Orthorhombic TmCrC2 from first principles

The starting structure is that of TmMoC2 (Pnma), with Mo replaced by Cr.

VASP relaxed the atoms and the lattice in PBE, with PBE PAW potentials (C, Cr_pv, Tm_3), a 520 eV cutoff, Gaussian smearing of 0.1 eV and 5×8×3 k-points along the computed cell's own vectors. The spins are collinear and spin–orbit coupling is left out, so no moment has an orbital part. An atom's moment is the part within a sphere round it, so the atoms' moments needn't add up to the cell's.

Computing times, on virtual CPUs of a shared server
Method | k-points | Work | Runs | Total CPU time
PBE (VASP) | 5×8×3 | 1 cell of 16 atoms, relaxed | 7 | 2.1 h
A total includes any relaxation, mostly from another method's geometry, and further runs for band edges, spin states, other properties or references, whose cells and meshes can differ.

The 4f electrons of Tm are frozen in the core, as in Tm³⁺, so no computed moment includes theirs. By Hund's rules the free ion has 7 μB, from spin and orbit together, and a crystal's field can lower that. The PBE formation energy is against the pure elements, each relaxed by the same method, and has no fitted corrections. In a test on known compounds, such values lay typically 0.05 eV per atom from measured enthalpies, and over 0.18 in one case of ten. It doesn't show whether the crystal is stable against other compounds.

The crystal is orthorhombic, Pnma (No. 62), with a = 5.324 Å, b = 3.412 Å, c = 10.081 Å. These and the sites are of the conventional cell, and the computed one has 16 atoms.

Element | Site | Position | Spin moment in PBE, without the 4f electrons of Tm (μB)
C | 4c | 0.1421, 1/4, 0.7493 | 0.00
C | 4c | 0.2055, 1/4, 0.4756 | 0.00
Cr | 4c | 0.0874, 3/4, 0.3947 | 0.00
Tm | 4c | 0.0941, 1/4, 0.1388 | 0.00

Net spin moment of the 16-atom cell, without the 4f electrons of Tm: PBE gives 0.00 μB
Formation energy: PBE gives −0.196 eV/atom
Volume: PBE gives 11.45 Å³ per atom

In PBE the state given has no atom with a moment of 0.1 μB or more, and no gap or one of under 0.1 eV. Its spins started with sizes of 3 μB on Cr. The crystal was first relaxed from a start with parallel spins, and two other patterns of signs were then tried at that geometry. Both ended with much the same moments as the first. An order that wasn't tried may lie lower. The relaxation kept the symmetry of the atoms and their starting spins. Any distortions of under 0.02 Å were then averaged out.